Crystal record: ZrRuSn (F-43m)

This crystal was built from ZrRuSb (F-43m) by replacing Sb by Sn.

How was it computed?
Our DFT code relaxed the cell in r2SCAN, with our DFT code's soft PAW datasets, plane waves to 500 eV, Gaussian smearing of 0.1 eV. A copy was also relaxed with the hybrid HSE06 (our DFT code).

Computing times, on virtual CPUs of a shared AMD EPYC server
Method | k-points | One run
r2SCAN (our DFT code) | 11×11×11 | 30 s on 1 CPU
rMS-RPBEl (VASP) | 11×11×11 | not given
rSCAN (GPAW) | 11×11×11 | not given
HSE06 (our DFT code) | 9×9×9 | 38 s on 4 CPUs
HSEsol+SOC (our DFT code) | 9×9×9 | 2.4 min on 12 CPUs
PBEsol+DMFT (w2dynamics) | 16×16×16 | not given
One run is the wall time to compute the 3-atom cell from scratch, at fixed geometry with those k-points, plus any analysis of its bands, orbitals and charges, which differs between methods. DMFT's k-points and times are for primitive cells, which can have fewer atoms, and one run covers its bands and all the iterations of its loop.

The plasma energy is the unscreened one, from the bands' slopes on the Fermi surface, which was sampled on a fine grid of its own, and not on the k-mesh. It is not the plasmon's energy, which is shifted by transitions between bands. Among metals that have been measured, Drude fits to optical data mostly come within 10% of such values for simple and noble metals. They are up to about 40% lower for transition metals and their compounds, and lower still for strongly correlated ones. The product ρλ of resistivity and mean free path follows from the Fermi surface alone, which was sampled on a fine grid of its own, and not on the k-mesh. It assumes one mean free path λ for all electrons, and gives neither ρ nor λ by itself. The smaller it is, the less resistivity a thin film's or wire's surfaces add. As a guide to real films it is rough: among metals that have been measured, fits to resistivity against thickness match it for some, and are larger for most, at times tenfold. HSE06 tends to make a metal's bands too wide and its moments too large, so a GGA is often nearer to measurement.

Where are the atoms?
{"space_group": "F-43m (No. 216)", "abc_angstrom": [6.345, 6.345, 6.345], "angles": [90, 90, 90], "sites": [["Zr", "4a", 0, 0, 0], ["Ru", "4c", 0.25, 0.25, 0.25], ["Sn", "4b", 0, 0, 0.5]]}

What is known of its stability?
At 0 K, PBEsol in our DFT code finds an imaginary vibration in a supercell of 192 atoms, which may only come from too few k-points, though local-orbital PBEsol in the program CP2K finds no imaginary vibration at the zone centre.

What does the calculation predict?
Formation energy (eV/atom): r2SCAN gives −0.390, HSE06 gives −0.417
Volume per atom (Å³): r2SCAN gives 21.29, HSE06 gives 21.04
Drude plasma energy (mean over directions), in eV: r2SCAN gives 4.49
Resistivity times mean free path, ρλ (mean over directions), in 10⁻¹⁶ Ω m²: r2SCAN gives 8.26

It has no band gap in r2SCAN, and the states at the Fermi level are mainly Zr d, Sn p and Ru d. It has none in HSE06 or HSEsol+SOC either. Local-orbital PBEsol in the program CP2K disagrees on the formation energy, giving −0.249 eV/atom. Dynamical mean-field theory (PBEsol+DMFT in w2dynamics; U = 4.7 eV and J = 0.62 eV on Ru d) describes the paramagnet at 600 K. Such results depend on U and J. The paramagnet is a Fermi liquid. It has a mass enhancement of 1.1 and no large unscreened d moment.